Crystal record: Ta3NbW2Mo2 (I4mm)

Ta3NbW2Mo2 was derived from Ta2WMo (P4/mmm) by replacing 25% of the Ta by Nb in an ordered pattern.

Method
We optimised the atoms and lattice with plane-wave r2SCAN, keeping the symmetry. For comparison we relaxed it with the hybrid HSE06, PBEsol and the machine-learned potential MACE-MPA-0.

Computing times, on virtual CPUs of a shared AMD EPYC server
Method | k-points | One run
r2SCAN | 9×9×9 | 1.9 min on 1 CPU
PBEsol | 9×9×9 | 75 s on 1 CPU
HSE06 | 7×7×7 | 71 s on 8 CPUs
MACE-MPA-0 | n/a | under 1 s on 1 CPU
One run is the wall time to compute the 8-atom cell from scratch, at fixed geometry with those k-points, plus any analysis of its bands, orbitals and charges, which differs between methods.

HSE06 tends to make a metal's bands too wide and its moments too large, so a GGA is often nearer to measurement. The density of states is a broadened average over interpolated bands, and can be 20% or more from the value at the Fermi level itself.

Structure
The crystal is tetragonal, I4mm (No. 107), with a = 4.553 Å, c = 12.893 Å. Its sites are Mo 4b (0, 1/2, 0.2499); Nb 2a (0, 0, 0.1256); Ta 2a (0, 0, 0.6256), 2a (0, 0, 0.3751), 2a (0, 0, 0.8737); W 4b (0, 1/2, 0.0001).

Properties
Property | r2SCAN | HSE06 | PBEsol | MACE-MPA-0
Formation energy (eV/atom) | −0.132 | −0.136 | −0.133 | −0.131
Volume per atom (Å³) | 16.71 | 16.59 | 16.40 | 17.00
Bulk modulus (GPa) | n/a | 253 | 252 | 279
Density of states within 0.4 eV of E_F (states/eV per atom) | 0.73 | 0.65 | 0.71 | n/a
Shear modulus (GPa) | n/a | n/a | 90 | 84
Debye temperature from elasticity (K) | n/a | n/a | 322 | 314

It has no band gap in r2SCAN, and the states at the Fermi level are mainly Ta d, Mo d and W d. It has none in HSE06 either.

Stability
At 0 K, r2SCAN finds no imaginary vibration at the zone centre.